Crystal record: Na4I3Cl (Pm-3m)

Na4I3Cl was modelled from LiCl (Fm-3m) by replacing 75% of the Cl by I in an ordered pattern, then replacing Li by Na.

We optimised the atoms and lattice with plane-wave PBE in GPAW, keeping the symmetry. We then ran LAK (VASP) on the result. For comparison we relaxed it with the machine-learned potential PET-MAD-S 1.6+D3(BJ).

Computing times, on virtual CPUs of a shared server
Method | k-points | One run
PBE (GPAW) | 4×4×4 | 63 s on 2 CPUs
LAK (VASP) | 4×4×4 | not given
PET-MAD-S 1.6+D3(BJ) | n/a | under 1 s on 1 CPU
One run is the wall time to compute the 8-atom cell from scratch, at fixed geometry with those k-points, plus any analysis of its bands, orbitals and charges, which differs between methods.

A machine-learned potential finds that this structure, once disturbed, distorts and gains at least 8 meV per atom. Spin-orbit coupling is left out of the properties listed below, though the crystal holds I. The formation energy's elemental references include the I2 molecule.

The crystal is cubic, Pm-3m (No. 221), with a = 6.369 Å. Its sites are Na 3d (0, 0, 1/2), 1b (1/2, 1/2, 1/2); I 3c (0, 1/2, 1/2); Cl 1a (0, 0, 0).

At 0 K, PBE finds it unstable, with imaginary vibration at the zone centre (down to 75i cm⁻¹).

Property | PBE | PET-MAD-S 1.6+D3(BJ) | LAK
Band gap (eV) | 3.81 | n/a | 4.57
Formation energy (eV/atom) | −1.466 | −1.767 | n/a
Volume per atom (Å³) | 32.30 | 29.79 | n/a
Bulk modulus (GPa) | 16 | 21 | n/a
Harmonic-mean electron mass (m_e) | 0.308 | n/a | n/a
Harmonic-mean hole mass (m_e) | 0.88 | n/a | n/a
Shear modulus (GPa) | 9 | 13 | n/a
Debye temperature from elasticity (K) | 173 | 206 | n/a
Highest TO phonon at Γ (cm⁻¹) | 140 | 171 | n/a

In PBE the gap is direct; the valence edge is mainly I p; the conduction edge is mainly Na s and I s.